Relaxed structures: VW2NbS8

Biaxial strain was applied to VW2NbS8 in the (010) plane. Positive strain is tensile. Indices refer to the conventional cell of the ordered crystal (Pmm2). On the hexagonal axes of the simpler crystal in which V and Nb aren't told apart, (010) is of the type {0001}. The atoms and the rest of the lattice relaxed, so that the only stress is the imposed one.

VW2NbS8 (Pmm2), -1.6% biaxial strain in the (010) plane, spin-polarized, relaxed in PBE+D3(BJ):
{"group": "Pmm2", "cell": {"a": 3.14, "b": 11.994, "c": 5.431}, "sites": [["Nb", "1c", 0.5, 0, 0.6668], ["S", "2g", 0, 0.1319, 0.8435], ["S", "2g", 0, 0.3684, 0.1678], ["S", "2h", 0.5, 0.1271, 0.3214], ["S", "2h", 0.5, 0.3683, 0.6676], ["V", "1a", 0, 0, 0.164], ["W", "1b", 0, 0.5, 0.8343], ["W", "1d", 0.5, 0.5, 0.3342]]}

VW2NbS8 (Pmm2), -0.8% biaxial strain in the (010) plane, spin-polarized, relaxed in PBE+D3(BJ):
{"group": "Pmm2", "cell": {"a": 3.165, "b": 11.966, "c": 5.475}, "sites": [["Nb", "1c", 0.5, 0, 0.6664], ["S", "2g", 0, 0.1314, 0.8434], ["S", "2g", 0, 0.3689, 0.1678], ["S", "2h", 0.5, 0.1269, 0.3215], ["S", "2h", 0.5, 0.3688, 0.6676], ["V", "1a", 0, 0, 0.1641], ["W", "1b", 0, 0.5, 0.8344], ["W", "1d", 0.5, 0.5, 0.3343]]}

VW2NbS8 (Pmm2), +0.8% biaxial strain in the (010) plane, spin-polarized, relaxed in PBE+D3(BJ):
{"group": "Pmm2", "cell": {"a": 3.216, "b": 11.918, "c": 5.564}, "sites": [["Nb", "1c", 0.5, 0, 0.666], ["S", "2g", 0, 0.1305, 0.8429], ["S", "2g", 0, 0.3699, 0.168], ["S", "2h", 0.5, 0.1263, 0.3219], ["S", "2h", 0.5, 0.3698, 0.6678], ["V", "1a", 0, 0, 0.1639], ["W", "1b", 0, 0.5, 0.8346], ["W", "1d", 0.5, 0.5, 0.3344]]}

VW2NbS8 (Pmm2), +1.6% biaxial strain in the (010) plane, spin-polarized, relaxed in PBE+D3(BJ):
{"group": "Pmm2", "cell": {"a": 3.242, "b": 11.894, "c": 5.608}, "sites": [["Nb", "1c", 0.5, 0, 0.6659], ["S", "2g", 0, 0.13, 0.8429], ["S", "2g", 0, 0.3703, 0.1678], ["S", "2h", 0.5, 0.126, 0.3223], ["S", "2h", 0.5, 0.3703, 0.6676], ["V", "1a", 0, 0, 0.1642], ["W", "1b", 0, 0.5, 0.8344], ["W", "1d", 0.5, 0.5, 0.3342]]}

VW2NbS8 (Pmm2), +1.6% biaxial strain in the (010) plane, other dimensions held, spin-polarized, relaxed in PBE+D3(BJ):
{"group": "Pmm2", "cell": {"a": 3.242, "b": 11.941, "c": 5.608}, "sites": [["Nb", "1c", 0.5, 0, 0.6659], ["S", "2g", 0, 0.1296, 0.8429], ["S", "2g", 0, 0.3708, 0.1678], ["S", "2h", 0.5, 0.1256, 0.3223], ["S", "2h", 0.5, 0.3708, 0.6676], ["V", "1a", 0, 0, 0.1642], ["W", "1b", 0, 0.5, 0.8344], ["W", "1d", 0.5, 0.5, 0.3342]]}
